Relaxed structures: PdNi3B2

A uniaxial stress strained PdNi3B2 along [100]. Positive strain is tensile. Indices refer to the conventional cell of the ordered crystal (Fmm2). On the tetragonal axes of the simpler crystal in which Ni and Pd aren't told apart, [100] is of the type <001>. The atoms and the rest of the lattice relaxed, so that the only stress is the imposed one.

PdNi3B2 (Fmm2), relaxed in r2SCAN (VASP):
{"group": "Fmm2", "cell": {"a": 4.391, "b": 7.211, "c": 7.123}, "sites": [["B", "8b", 0.25, 0.25, 0.2427], ["Ni", "4a", 0, 0, 0.6775], ["Ni", "8c", 0, 0.1719, 0.0005], ["Pd", "4a", 0, 0, 0.3362]]}

PdNi3B2 (Fmm2), relaxed in PBEsol (VASP):
{"group": "Fmm2", "cell": {"a": 4.374, "b": 7.177, "c": 7.11}, "sites": [["B", "8b", 0.25, 0.25, 0.2433], ["Ni", "4a", 0, 0, 0.6766], ["Ni", "8c", 0, 0.1714, 0.0004], ["Pd", "4a", 0, 0, 0.3361]]}

PdNi3B2 (Fmm2), relaxed in BEEF-vdW (VASP):
{"group": "Fmm2", "cell": {"a": 4.445, "b": 7.291, "c": 7.209}, "sites": [["B", "8b", 0.25, 0.25, 0.2431], ["Ni", "4a", 0, 0, 0.6776], ["Ni", "8c", 0, 0.1723, 0.0004], ["Pd", "4a", 0, 0, 0.3355]]}

PdNi3B2 (Fmm2), -2% uniaxial strain along [100], relaxed in r2SCAN (VASP):
{"group": "Fmm2", "cell": {"a": 4.303, "b": 7.239, "c": 7.182}, "sites": [["B", "8b", 0.25, 0.25, 0.2427], ["Ni", "4a", 0, 0, 0.6748], ["Ni", "8c", 0, 0.1705, 0.001], ["Pd", "4a", 0, 0, 0.3378]]}

PdNi3B2 (Fmm2), -2% uniaxial strain along [100], relaxed in PBEsol (VASP):
{"group": "Fmm2", "cell": {"a": 4.286, "b": 7.206, "c": 7.17}, "sites": [["B", "8b", 0.25, 0.25, 0.2433], ["Ni", "4a", 0, 0, 0.674], ["Ni", "8c", 0, 0.1701, 0.0009], ["Pd", "4a", 0, 0, 0.3377]]}

PdNi3B2 (Fmm2), -2% uniaxial strain along [100], relaxed in BEEF-vdW (VASP):
{"group": "Fmm2", "cell": {"a": 4.356, "b": 7.319, "c": 7.269}, "sites": [["B", "8b", 0.25, 0.25, 0.2431], ["Ni", "4a", 0, 0, 0.675], ["Ni", "8c", 0, 0.1709, 0.0009], ["Pd", "4a", 0, 0, 0.3371]]}

PdNi3B2 (Fmm2), -1% uniaxial strain along [100], relaxed in r2SCAN (VASP):
{"group": "Fmm2", "cell": {"a": 4.347, "b": 7.225, "c": 7.151}, "sites": [["B", "8b", 0.25, 0.25, 0.2427], ["Ni", "4a", 0, 0, 0.6762], ["Ni", "8c", 0, 0.1711, 0.0007], ["Pd", "4a", 0, 0, 0.337]]}

PdNi3B2 (Fmm2), -1% uniaxial strain along [100], relaxed in PBEsol (VASP):
{"group": "Fmm2", "cell": {"a": 4.33, "b": 7.191, "c": 7.139}, "sites": [["B", "8b", 0.25, 0.25, 0.2433], ["Ni", "4a", 0, 0, 0.6753], ["Ni", "8c", 0, 0.1707, 0.0006], ["Pd", "4a", 0, 0, 0.3369]]}

PdNi3B2 (Fmm2), -1% uniaxial strain along [100], relaxed in BEEF-vdW (VASP):
{"group": "Fmm2", "cell": {"a": 4.401, "b": 7.305, "c": 7.238}, "sites": [["B", "8b", 0.25, 0.25, 0.2431], ["Ni", "4a", 0, 0, 0.6763], ["Ni", "8c", 0, 0.1716, 0.0006], ["Pd", "4a", 0, 0, 0.3363]]}

PdNi3B2 (Fmm2), +1% uniaxial strain along [100], relaxed in r2SCAN (VASP):
{"group": "Fmm2", "cell": {"a": 4.435, "b": 7.198, "c": 7.096}, "sites": [["B", "8b", 0.25, 0.25, 0.2427], ["Ni", "4a", 0, 0, 0.6787], ["Ni", "8c", 0, 0.1726, 0.0003], ["Pd", "4a", 0, 0, 0.3353]]}

PdNi3B2 (Fmm2), +1% uniaxial strain along [100], relaxed in PBEsol (VASP):
{"group": "Fmm2", "cell": {"a": 4.417, "b": 7.163, "c": 7.083}, "sites": [["B", "8b", 0.25, 0.25, 0.2433], ["Ni", "4a", 0, 0, 0.6778], ["Ni", "8c", 0, 0.1721, 0.0002], ["Pd", "4a", 0, 0, 0.3352]]}

PdNi3B2 (Fmm2), +1% uniaxial strain along [100], relaxed in BEEF-vdW (VASP):
{"group": "Fmm2", "cell": {"a": 4.49, "b": 7.277, "c": 7.182}, "sites": [["B", "8b", 0.25, 0.25, 0.2431], ["Ni", "4a", 0, 0, 0.6788], ["Ni", "8c", 0, 0.173, 0.0002], ["Pd", "4a", 0, 0, 0.3346]]}

PdNi3B2 (Fmm2), +2% uniaxial strain along [100], relaxed in r2SCAN (VASP):
{"group": "Fmm2", "cell": {"a": 4.479, "b": 7.185, "c": 7.07}, "sites": [["B", "8b", 0.25, 0.25, 0.2427], ["Ni", "4a", 0, 0, 0.68], ["Ni", "8c", 0, 0.1734, 0.0001], ["Pd", "4a", 0, 0, 0.3344]]}

PdNi3B2 (Fmm2), +2% uniaxial strain along [100], relaxed in PBEsol (VASP):
{"group": "Fmm2", "cell": {"a": 4.461, "b": 7.149, "c": 7.058}, "sites": [["B", "8b", 0.25, 0.25, 0.2433], ["Ni", "4a", 0, 0, 0.679], ["Ni", "8c", 0, 0.1729, 0], ["Pd", "4a", 0, 0, 0.3343]]}

PdNi3B2 (Fmm2), +2% uniaxial strain along [100], relaxed in BEEF-vdW (VASP):
{"group": "Fmm2", "cell": {"a": 4.534, "b": 7.264, "c": 7.157}, "sites": [["B", "8b", 0.25, 0.25, 0.2431], ["Ni", "4a", 0, 0, 0.6801], ["Ni", "8c", 0, 0.1738, 0], ["Pd", "4a", 0, 0, 0.3337]]}

PdNi3B2 (Fmm2), +2% uniaxial strain along [100], other dimensions held, relaxed in r2SCAN (VASP):
{"group": "Fmm2", "cell": {"a": 4.479, "b": 7.211, "c": 7.122}, "sites": [["B", "8b", 0.25, 0.25, 0.2426], ["Ni", "4a", 0, 0, 0.6796], ["Ni", "8c", 0, 0.1735, 0.0004], ["Pd", "4a", 0, 0, 0.3345]]}

PdNi3B2 (Fmm2), +2% uniaxial strain along [100], other dimensions held, relaxed in PBEsol (VASP):
{"group": "Fmm2", "cell": {"a": 4.461, "b": 7.177, "c": 7.11}, "sites": [["B", "8b", 0.25, 0.25, 0.2432], ["Ni", "4a", 0, 0, 0.6786], ["Ni", "8c", 0, 0.173, 0.0003], ["Pd", "4a", 0, 0, 0.3344]]}

PdNi3B2 (Fmm2), +2% uniaxial strain along [100], other dimensions held, relaxed in BEEF-vdW (VASP):
{"group": "Fmm2", "cell": {"a": 4.534, "b": 7.291, "c": 7.209}, "sites": [["B", "8b", 0.25, 0.25, 0.243], ["Ni", "4a", 0, 0, 0.6797], ["Ni", "8c", 0, 0.1739, 0.0003], ["Pd", "4a", 0, 0, 0.3338]]}
